Relaxed structures: Hf5Nb3C8

The amount of P in Hf5Nb3C8 was varied, by putting it in place of one C atom (site 5 of 5) in cells of 32 and 16 atoms. In each cell the atoms and the lattice relaxed.

P substituting for C (site 5 of 5) in Hf5Nb3C8 (P4/mmm), 6.25% P, relaxed in PBEsol (VASP):
{"group": "I4/mmm", "cell": {"a": 4.593, "c": 36.594}, "sites": [["C", "2b", 0, 0, 0.5], ["C", "4e", 0, 0, 0.1291], ["C", "4e", 0, 0, 0.2502], ["C", "4e", 0, 0, 0.3714], ["C", "8g", 0, 0.5, 0.0648], ["C", "8g", 0, 0.5, 0.19], ["Hf", "4c", 0, 0.5, 0], ["Hf", "4e", 0, 0, 0.0683], ["Hf", "4e", 0, 0, 0.4352], ["Hf", "8g", 0, 0.5, 0.1282], ["Nb", "4d", 0, 0.5, 0.25], ["Nb", "4e", 0, 0, 0.1898], ["Nb", "4e", 0, 0, 0.3104], ["P", "2a", 0, 0, 0]]}

P substituting for C (site 5 of 5) in Hf5Nb3C8 (P4/mmm), 12.5% P, relaxed in PBEsol (VASP):
16
Lattice="3.2851 0 0 0 3.2851 0 0 0 18.3846" pbc="T T T"
Hf 0 0 0
P 1.643 1.643 0
C 0 0 2.425
Hf 1.643 1.643 2.554
Hf 0 0 4.765
C 1.643 1.643 4.774
C 0 0 7.004
Nb 1.643 1.643 7.001
Nb 0 0 9.192
C 1.643 1.643 9.192
C 0 0 11.38
Nb 1.643 1.643 11.383
Hf 0 0 13.619
C 1.643 1.643 13.611
Hf 1.643 1.643 15.83
C 0 0 15.96
